Relaxed structures: Ag12Zn3Al

One point defect at a time was put into Ag12Zn3Al: Ag vacancy (site 5 of 5); Al-on-Ag antisite (site 5 of 5); C interstitial. The perfect cell has 32 atoms. Its lattice was held, and the atoms relaxed.

Ag12Zn3Al (P4/mmm), relaxed in r2SCAN:
{"group": "P4/mmm", "cell": {"a": 4.072, "c": 15.941}, "sites": [["Ag", "1a", 0, 0, 0], ["Ag", "1b", 0, 0, 0.5], ["Ag", "2g", 0, 0, 0.2496], ["Ag", "4i", 0, 0.5, 0.1249], ["Ag", "4i", 0, 0.5, 0.3749], ["Al", "1d", 0.5, 0.5, 0.5], ["Zn", "1c", 0.5, 0.5, 0], ["Zn", "2h", 0.5, 0.5, 0.25]]}

Ag12Zn3Al (P4/mmm), relaxed in PBEsol:
{"group": "P4/mmm", "cell": {"a": 4.027, "c": 15.824}, "sites": [["Ag", "1a", 0, 0, 0], ["Ag", "1b", 0, 0, 0.5], ["Ag", "2g", 0, 0, 0.2495], ["Ag", "4i", 0, 0.5, 0.1248], ["Ag", "4i", 0, 0.5, 0.3748], ["Al", "1d", 0.5, 0.5, 0.5], ["Zn", "1c", 0.5, 0.5, 0], ["Zn", "2h", 0.5, 0.5, 0.2496]]}

Ag12Zn3Al (P4/mmm), relaxed in r2SCAN+D4:
{"group": "P4/mmm", "cell": {"a": 4.052, "c": 15.875}, "sites": [["Ag", "1a", 0, 0, 0], ["Ag", "1b", 0, 0, 0.5], ["Ag", "2g", 0, 0, 0.2495], ["Ag", "4i", 0, 0.5, 0.1249], ["Ag", "4i", 0, 0.5, 0.3749], ["Al", "1d", 0.5, 0.5, 0.5], ["Zn", "1c", 0.5, 0.5, 0], ["Zn", "2h", 0.5, 0.5, 0.2499]]}

A neutral Ag vacancy (site 5 of 5) in Ag12Zn3Al (P4/mmm), 32-atom cell, relaxed in r2SCAN:
31
Lattice="-4.0719 4.0719 0 -4.0719 -4.0719 0 4.0719 0 15.9411" pbc="T T T"
Zn -2.039 -2.036 0.021
Ag -4.072 0.002 0.027
Ag 0 -0.002 0.027
Zn -2.033 2.036 0.021
Ag -4.072 -2.036 2.013
Ag -4.072 2.036 2.031
Ag -6.108 0 2.051
Ag -2.036 0 2.051
Zn -2.027 -2.036 4.045
Zn -2.045 2.036 4.045
Ag -4.072 -0.096 4.05
Ag 0 0.096 4.05
Ag -6.108 0 5.969
Ag -2.036 0 5.969
Ag -4.072 2.036 5.975
Al -1.989 -2.036 7.914
Ag -4.072 -0.134 7.884
Ag 0 0.134 7.884
Al -2.083 2.036 7.914
Ag 0 -2.036 9.896
Ag -2.036 0 9.917
Ag 2.036 0 9.917
Ag 0 2.036 9.952
Zn -2.034 -2.036 11.938
Ag -4.072 0.006 11.944
Ag 0 -0.006 11.944
Zn -2.037 2.036 11.938
Ag 0 -2.036 13.95
Ag -2.036 0 13.955
Ag 2.036 0 13.955
Ag 0 2.036 13.957

A neutral Ag vacancy (site 5 of 5) in Ag12Zn3Al (P4/mmm), 32-atom cell, relaxed in PBEsol:
31
Lattice="-4.0273 4.0273 0 -4.0273 -4.0273 0 4.0273 0 15.8239" pbc="T T T"
Zn -2.015 -2.014 0.02
Ag -4.027 0.003 0.026
Ag 0 -0.003 0.026
Zn -2.012 2.014 0.02
Ag -4.027 -2.014 1.994
Ag -6.041 0 2.034
Ag -2.014 0 2.034
Ag -4.027 2.014 2.016
Zn -2.006 -2.014 4.006
Ag -4.027 -0.09 4.018
Ag 0 0.09 4.018
Zn -2.021 2.014 4.006
Ag -6.041 0 5.924
Ag -2.014 0 5.924
Ag -4.027 2.014 5.927
Ag -4.027 -0.116 7.83
Ag 0 0.116 7.83
Al -1.98 -2.014 7.855
Al -2.047 2.014 7.855
Ag 0 -2.014 9.832
Ag -2.014 0 9.847
Ag 2.014 0 9.847
Ag 0 2.014 9.878
Zn -2.012 -2.014 11.858
Ag -4.027 0.005 11.857
Ag 0 -0.005 11.857
Zn -2.015 2.014 11.858
Ag 0 -2.014 13.849
Ag -2.014 0 13.854
Ag 2.014 0 13.854
Ag 0 2.014 13.854

A neutral Al-on-Ag antisite (site 5 of 5) in Ag12Zn3Al (P4/mmm), 32-atom cell, relaxed in r2SCAN:
32
Lattice="-4.0719 4.0719 0 -4.0719 -4.0719 0 4.0719 0 15.9411" pbc="T T T"
Ag -4.072 0.049 0.007
Zn -6.101 2.036 0.019
Zn -2.042 2.036 0.019
Ag -4.072 4.023 0.007
Ag -4.072 -2.036 1.928
Ag -6.108 0 2.015
Ag -2.036 0 2.015
Ag -4.072 2.036 2.072
Zn -2.011 -2.036 3.986
Ag -4.072 -0.09 4.017
Ag 0 0.09 4.017
Zn -2.061 2.036 3.986
Al -4.072 -2.036 5.959
Ag -6.108 0 5.978
Ag -2.036 0 5.978
Ag -4.072 2.036 5.973
Ag -4.072 -0.08 7.929
Ag 0 0.08 7.929
Al -2.015 -2.036 7.963
Al -2.056 2.036 7.963
Ag 0 -2.036 9.898
Ag -2.036 0 9.943
Ag 2.036 0 9.943
Ag 0 2.036 10.01
Zn -2.031 -2.036 11.949
Zn -2.041 2.036 11.949
Ag -4.072 0.042 11.957
Ag 0 -0.042 11.957
Ag 0 2.036 13.909
Ag 0 -2.036 13.995
Ag -2.036 0 13.953
Ag 2.036 0 13.953

A neutral Al-on-Ag antisite (site 5 of 5) in Ag12Zn3Al (P4/mmm), 32-atom cell, relaxed in PBEsol:
32
Lattice="-4.0273 4.0273 0 -4.0273 -4.0273 0 4.0273 0 15.8239" pbc="T T T"
Zn -2.01 -2.014 0.017
Ag -4.027 0.033 0.005
Zn -2.018 2.014 0.017
Ag -4.027 3.995 0.005
Ag -4.027 -2.014 1.929
Ag -6.041 0 1.996
Ag -2.014 0 1.996
Ag -4.027 2.014 2.029
Zn -1.975 -2.014 3.943
Zn -2.052 2.014 3.943
Ag -4.027 -0.079 3.981
Ag 0 0.079 3.981
Al -4.027 -2.014 5.9
Ag -6.041 0 5.932
Ag -2.014 0 5.932
Ag -4.027 2.014 5.931
Al -1.974 -2.014 7.917
Ag -4.027 -0.082 7.873
Ag 0 0.082 7.873
Al -2.053 2.014 7.917
Ag 0 -2.014 9.847
Ag -2.014 0 9.875
Ag 2.014 0 9.875
Ag 0 2.014 9.931
Zn -2.011 -2.014 11.867
Ag -4.027 0.029 11.874
Ag 0 -0.029 11.874
Zn -2.016 2.014 11.867
Ag 0 2.014 13.822
Ag 0 -2.014 13.879
Ag -2.014 0 13.852
Ag 2.014 0 13.852

A neutral C interstitial in Ag12Zn3Al (P4/mmm), 32-atom cell, relaxed in r2SCAN:
{"group": "I4mm", "cell": {"a": 5.759, "c": 31.882}, "sites": [["Ag", "4b", 0, 0.5, 0.1226], ["Ag", "4b", 0, 0.5, 0.2477], ["Ag", "4b", 0, 0.5, 0.3748], ["Ag", "4b", 0, 0.5, 0.4985], ["Ag", "8c", 0.2339, 0.2339, 0.8115], ["Ag", "8c", 0.2482, 0.2482, 0.4361], ["Ag", "8c", 0.2495, 0.2495, 0.0606], ["Ag", "8c", 0.2496, 0.2496, 0.6853], ["Al", "2a", 0, 0, 0.2449], ["Al", "2a", 0, 0, 0.7468], ["C", "2a", 0, 0, 0.3064], ["Zn", "2a", 0, 0, 0.1225], ["Zn", "2a", 0, 0, 0.3723], ["Zn", "2a", 0, 0, 0.4992], ["Zn", "2a", 0, 0, 0.6229], ["Zn", "2a", 0, 0, 0.8764], ["Zn", "2a", 0, 0, 0.9975]]}

A neutral C interstitial in Ag12Zn3Al (P4/mmm), 32-atom cell, relaxed in PBEsol:
{"group": "I4mm", "cell": {"a": 5.695, "c": 31.648}, "sites": [["Ag", "4b", 0, 0.5, 0.1225], ["Ag", "4b", 0, 0.5, 0.2477], ["Ag", "4b", 0, 0.5, 0.3748], ["Ag", "4b", 0, 0.5, 0.4985], ["Ag", "8c", 0.2353, 0.2353, 0.8116], ["Ag", "8c", 0.2485, 0.2485, 0.4363], ["Ag", "8c", 0.2494, 0.2494, 0.6851], ["Ag", "8c", 0.2496, 0.2496, 0.0605], ["Al", "2a", 0, 0, 0.2442], ["Al", "2a", 0, 0, 0.7469], ["C", "2a", 0, 0, 0.3067], ["Zn", "2a", 0, 0, 0.1224], ["Zn", "2a", 0, 0, 0.3731], ["Zn", "2a", 0, 0, 0.4989], ["Zn", "2a", 0, 0, 0.6227], ["Zn", "2a", 0, 0, 0.8763], ["Zn", "2a", 0, 0, 0.9976]]}

A neutral C interstitial in Ag12Zn3Al (P4/mmm), 32-atom cell, relaxed in r2SCAN+D4:
{"group": "I4mm", "cell": {"a": 5.73, "c": 31.75}, "sites": [["Ag", "4b", 0, 0.5, 0.1226], ["Ag", "4b", 0, 0.5, 0.2477], ["Ag", "4b", 0, 0.5, 0.3747], ["Ag", "4b", 0, 0.5, 0.4985], ["Ag", "8c", 0.2339, 0.2339, 0.8115], ["Ag", "8c", 0.2483, 0.2483, 0.4361], ["Ag", "8c", 0.2495, 0.2495, 0.0606], ["Ag", "8c", 0.2495, 0.2495, 0.6853], ["Al", "2a", 0, 0, 0.2447], ["Al", "2a", 0, 0, 0.7468], ["C", "2a", 0, 0, 0.3065], ["Zn", "2a", 0, 0, 0.1225], ["Zn", "2a", 0, 0, 0.3725], ["Zn", "2a", 0, 0, 0.4992], ["Zn", "2a", 0, 0, 0.6229], ["Zn", "2a", 0, 0, 0.8764], ["Zn", "2a", 0, 0, 0.9975]]}
